Computed properties of In4B4As3P5 (Pmm2)

This crystal was modelled from In4Ga4As3Sb5 (Pmm2; itself made from InGaSb2 by substitution) by replacing Ga by B, then replacing Sb by P.

The geometry is from PBEsol (VASP, 520 eV cutoff) under symmetry constraints. Values from the machine-learned potential PET-MAD-S 1.6 follow a separate relaxation.

Computing times, on virtual CPUs of a shared server
Method | k-points | One run
PBEsol (VASP) | 9×9×2 | 4.4 min on 8 CPUs
r2SCAN (VASP) | 9×9×2 | 13 min on 16 CPUs
PET-MAD-S 1.6 | n/a | under 1 s on 1 CPU
One run is the wall time to compute the 16-atom cell from scratch, at fixed geometry with those k-points, plus any analysis of its bands, orbitals and charges, which differs between methods.

The density of states is a broadened average over interpolated bands, and can be 20% or more from the value at the Fermi level itself. The formation energy's elemental references include orthorhombic P.

Orthorhombic, Pmm2 (No. 25), with a = 3.605 Å, b = 3.637 Å, c = 22.493 Å
B 1a (0, 0, 0.0005), 1a (0, 0, 0.2530), 1a (0, 0, 0.4960), 1a (0, 0, 0.7482)
As 1b (0, 1/2, 0.0507), 1c (1/2, 0, 0.6980), 1b (0, 1/2, 0.7981)
In 1d (1/2, 1/2, 0.1317), 1d (1/2, 1/2, 0.3747), 1d (1/2, 1/2, 0.6177), 1d (1/2, 1/2, 0.8793)
P 1c (1/2, 0, 0.2070), 1b (0, 1/2, 0.2986), 1c (1/2, 0, 0.4501), 1b (0, 1/2, 0.5417), 1c (1/2, 0, 0.9548)

At 0 K, PET-MAD-S 1.6 finds no imaginary vibration in a supercell of 64 atoms. In PBEsol it is unstable against its elements.

Method | Formation energy (eV/atom) | Volume per atom (Å³) | Bulk modulus (GPa) | Density of states within 0.4 eV of E_F (states/eV per atom)
PBEsol | 0.117 | 18.43 | n/a | 0.11
PET-MAD-S 1.6 | 0.012 | 18.67 | 93 | n/a

It has no band gap in PBEsol.